Relaxed structures: ZrIrAs

In ZrIrAs, one Ir atom in 8 was replaced by Fe or Ru. All runs used one cell of 24 atoms, in which the atoms and the lattice relaxed.

ZrIrAs (F-43m), relaxed in PBEsol+U (VASP):
{"group": "F-43m", "cell": {"a": 6.09}, "sites": [["As", "4b", 0, 0, 0.5], ["Ir", "4d", 0.25, 0.25, 0.75], ["Zr", "4a", 0, 0, 0]]}

ZrIrAs (F-43m), relaxed in r2SCAN+rVV10 (our DFT code):
{"group": "F-43m", "cell": {"a": 6.106}, "sites": [["As", "4b", 0, 0, 0.5], ["Ir", "4d", 0.25, 0.25, 0.75], ["Zr", "4a", 0, 0, 0]]}

ZrIrAs (F-43m), relaxed in HSE06 (our DFT code):
{"group": "F-43m", "cell": {"a": 6.097}, "sites": [["As", "4b", 0, 0, 0.5], ["Ir", "4d", 0.25, 0.25, 0.75], ["Zr", "4a", 0, 0, 0]]}

Fe substituting for Ir in ZrIrAs (F-43m), 1 in 8, spin-polarized, relaxed in r2SCAN (our DFT code):
{"group": "F-43m", "cell": {"a": 12.194}, "sites": [["As", "16e", 0.1254, 0.1254, 0.3746], ["As", "16e", 0.1296, 0.1296, 0.8704], ["Fe", "4d", 0.25, 0.25, 0.75], ["Ir", "4c", 0.25, 0.25, 0.25], ["Ir", "24f", 0, 0, 0.2507], ["Zr", "16e", 0.1243, 0.1243, 0.1243], ["Zr", "16e", 0.1271, 0.1271, 0.6271]]}

Fe substituting for Ir in ZrIrAs (F-43m), 1 in 8, spin-polarized, relaxed in PBEsol (our DFT code):
{"group": "F-43m", "cell": {"a": 12.105}, "sites": [["As", "16e", 0.125, 0.125, 0.375], ["As", "16e", 0.1298, 0.1298, 0.8702], ["Fe", "4d", 0.25, 0.25, 0.75], ["Ir", "4c", 0.25, 0.25, 0.25], ["Ir", "24f", 0, 0, 0.2502], ["Zr", "16e", 0.1242, 0.1242, 0.1242], ["Zr", "16e", 0.1286, 0.1286, 0.6286]]}

Fe substituting for Ir in ZrIrAs (F-43m), 1 in 8, spin-polarized, relaxed in PBEsol+U (VASP):
{"group": "F-43m", "cell": {"a": 12.139}, "sites": [["As", "16e", 0.1254, 0.1254, 0.3746], ["As", "16e", 0.1288, 0.1288, 0.8712], ["Fe", "4d", 0.25, 0.25, 0.75], ["Ir", "4c", 0.25, 0.25, 0.25], ["Ir", "24f", 0, 0, 0.251], ["Zr", "16e", 0.1244, 0.1244, 0.1244], ["Zr", "16e", 0.1269, 0.1269, 0.6269]]}

Fe substituting for Ir in ZrIrAs (F-43m), 1 in 8, spin-polarized, relaxed in r2SCAN+rVV10 (our DFT code):
{"group": "F-43m", "cell": {"a": 12.157}, "sites": [["As", "16e", 0.1254, 0.1254, 0.3746], ["As", "16e", 0.1296, 0.1296, 0.8704], ["Fe", "4d", 0.25, 0.25, 0.75], ["Ir", "4c", 0.25, 0.25, 0.25], ["Ir", "24f", 0, 0, 0.2507], ["Zr", "16e", 0.1243, 0.1243, 0.1243], ["Zr", "16e", 0.1272, 0.1272, 0.6272]]}

Fe substituting for Ir in ZrIrAs (F-43m), 1 in 8, spin-polarized, relaxed in SCAN+rVV10 (VASP):
{"group": "F-43m", "cell": {"a": 12.089}, "sites": [["As", "16e", 0.125, 0.125, 0.375], ["As", "16e", 0.1285, 0.1285, 0.8715], ["Fe", "4d", 0.25, 0.25, 0.75], ["Ir", "4c", 0.25, 0.25, 0.25], ["Ir", "24f", 0, 0, 0.2509], ["Zr", "16e", 0.1245, 0.1245, 0.1245], ["Zr", "16e", 0.1277, 0.1277, 0.6277]]}

Ru substituting for Ir in ZrIrAs (F-43m), 1 in 8, relaxed in r2SCAN (our DFT code):
{"group": "F-43m", "cell": {"a": 12.238}, "sites": [["As", "16e", 0.1249, 0.1249, 0.3751], ["As", "16e", 0.1266, 0.1266, 0.8734], ["Ir", "4c", 0.25, 0.25, 0.25], ["Ir", "24f", 0, 0, 0.2498], ["Ru", "4d", 0.25, 0.25, 0.75], ["Zr", "16e", 0.1246, 0.1246, 0.1246], ["Zr", "16e", 0.1258, 0.1258, 0.6258]]}

Ru substituting for Ir in ZrIrAs (F-43m), 1 in 8, relaxed in PBEsol (our DFT code):
{"group": "F-43m", "cell": {"a": 12.163}, "sites": [["As", "16e", 0.1248, 0.1248, 0.3752], ["As", "16e", 0.1265, 0.1265, 0.8735], ["Ir", "4c", 0.25, 0.25, 0.25], ["Ir", "24f", 0, 0, 0.2498], ["Ru", "4d", 0.25, 0.25, 0.75], ["Zr", "16e", 0.1247, 0.1247, 0.1247], ["Zr", "16e", 0.1259, 0.1259, 0.6259]]}

Ru substituting for Ir in ZrIrAs (F-43m), 1 in 8, relaxed in PBEsol+U (VASP):
{"group": "F-43m", "cell": {"a": 12.17}, "sites": [["As", "16e", 0.1248, 0.1248, 0.3752], ["As", "16e", 0.1266, 0.1266, 0.8734], ["Ir", "4c", 0.25, 0.25, 0.25], ["Ir", "24f", 0, 0, 0.2498], ["Ru", "4d", 0.25, 0.25, 0.75], ["Zr", "16e", 0.1247, 0.1247, 0.1247], ["Zr", "16e", 0.1258, 0.1258, 0.6258]]}

Ru substituting for Ir in ZrIrAs (F-43m), 1 in 8, relaxed in r2SCAN+rVV10 (our DFT code):
{"group": "F-43m", "cell": {"a": 12.203}, "sites": [["As", "16e", 0.1249, 0.1249, 0.3751], ["As", "16e", 0.1265, 0.1265, 0.8735], ["Ir", "4c", 0.25, 0.25, 0.25], ["Ir", "24f", 0, 0, 0.2498], ["Ru", "4d", 0.25, 0.25, 0.75], ["Zr", "16e", 0.1247, 0.1247, 0.1247], ["Zr", "16e", 0.1258, 0.1258, 0.6258]]}

Ru substituting for Ir in ZrIrAs (F-43m), 1 in 8, relaxed in SCAN+rVV10 (VASP):
{"group": "F-43m", "cell": {"a": 12.138}, "sites": [["As", "16e", 0.1248, 0.1248, 0.3752], ["As", "16e", 0.1262, 0.1262, 0.8738], ["Ir", "4c", 0.25, 0.25, 0.25], ["Ir", "24f", 0, 0, 0.2499], ["Ru", "4d", 0.25, 0.25, 0.75], ["Zr", "16e", 0.1247, 0.1247, 0.1247], ["Zr", "16e", 0.1257, 0.1257, 0.6257]]}
